Cd2Mg8Se3STe6 (Pm)

Cd2Mg8Se3STe6 was derived from CdHg4Se2Te3 (R3m; itself made from HgTe by substitution) by replacing 25% of the Se by S in an ordered pattern, then replacing Hg by Mg.

Method
We optimised the atoms and lattice with plane-wave r2SCAN in VASP, keeping the symmetry. We then ran the hybrid HSE06 (VASP) on the result.

Computing times, on virtual CPUs of a shared AMD EPYC server
Method | k-points | One run
r2SCAN (VASP) | 6×3×2 | not given
r2SCAN (GPAW) | 6×3×2 | 9.7 min on 8 CPUs
SCAN0 (VASP) | 3×2×1 | not given
HSE06 (VASP) | 3×2×1 | not given
One run is the wall time to compute the 20-atom cell from scratch, at fixed geometry with those k-points, plus any analysis of its bands, orbitals and charges, which differs between methods.

Spin-orbit coupling is left out of the properties listed below, though the crystal holds Te. The formation energy's elemental references include the S8 molecule.

Properties
Band gap (eV): r2SCAN gives 1.70, HSE06 gives 1.95
Formation energy (eV/atom): r2SCAN gives −1.100
Volume per atom (Å³): r2SCAN gives 30.48
Harmonic-mean electron mass (m_e): r2SCAN gives 0.198

In r2SCAN the gap is direct; the valence edge is mainly Te p. SCAN0 typically makes a semiconductor's gap 0.7 eV too wide. The hybrid SCAN0 in the program VASP disagrees on the band gap, giving 2.81 eV. PBEsol in the program VASP disagrees on the band gap, giving 1.10 eV.

Stability
At 0 K, the machine-learned potential PET-OMAD-S finds no imaginary vibration in a supercell of 40 atoms.

Structure
The crystal is monoclinic (Pm). Its primitive cell in POSCAR format:
Cd2Mg8Se3STe6
1.0
-2.2074 -3.8233 0
-6.6204 3.8223 -0.0014
2.2039 -1.2724 -18.061
S Se Cd Te Mg
1 3 2 6 8
Direct
0 0.0473 0.1419
0.5 0.5482 0.1432
0.5 0.1528 0.9641
0 0.6559 0.9622
0 0.2016 0.6089
0.5 0.7033 0.6065
0 0.8489 0.5438
0.5 0.3477 0.5464
0.5 0.9464 0.3326
0 0.4428 0.3344
0 0.2544 0.7651
0.5 0.7547 0.7627
0 0.0018 0.006
0.5 0.5007 0.0017
0.5 0.1054 0.8216
0 0.6082 0.8199
0 0.7967 0.389
0.5 0.2971 0.3922
0.5 0.9031 0.1784
0 0.3831 0.1796